Relaxed structures: ZrSiS

Biaxial strain was applied to ZrSiS in the (110) plane. Positive strain is tensile. The atoms and the rest of the lattice relaxed, so that the only stress is the imposed one.

ZrSiS (P4/nmm), -0.8% biaxial strain in the (110) plane, relaxed in PBEsol (GPAW):
{"group": "Cmme", "cell": {"a": 4.931, "b": 4.987, "c": 7.977}, "sites": [["S", "4g", 0, 0.25, 0.6201], ["Si", "4a", 0.25, 0, 0], ["Zr", "4g", 0, 0.25, 0.2715]]}

ZrSiS (P4/nmm), +0.8% biaxial strain in the (110) plane, relaxed in PBEsol (GPAW):
{"group": "Cmme", "cell": {"a": 4.956, "b": 5.01, "c": 8.106}, "sites": [["S", "4g", 0, 0.25, 0.379], ["Si", "4a", 0.25, 0, 0], ["Zr", "4g", 0, 0.25, 0.7302]]}

ZrSiS (P4/nmm), +1.6% biaxial strain in the (110) plane, relaxed in PBEsol (GPAW):
{"group": "Cmme", "cell": {"a": 4.942, "b": 5.05, "c": 8.17}, "sites": [["S", "4g", 0, 0.25, 0.3784], ["Si", "4a", 0.25, 0, 0], ["Zr", "4g", 0, 0.25, 0.7312]]}

ZrSiS (P4/nmm), +1.6% biaxial strain in the (110) plane, other dimensions held, relaxed in PBEsol (GPAW):
{"group": "Cmme", "cell": {"a": 4.97, "b": 5.05, "c": 8.17}, "sites": [["S", "4g", 0, 0.25, 0.3782], ["Si", "4a", 0.25, 0, 0], ["Zr", "4g", 0, 0.25, 0.7311]]}
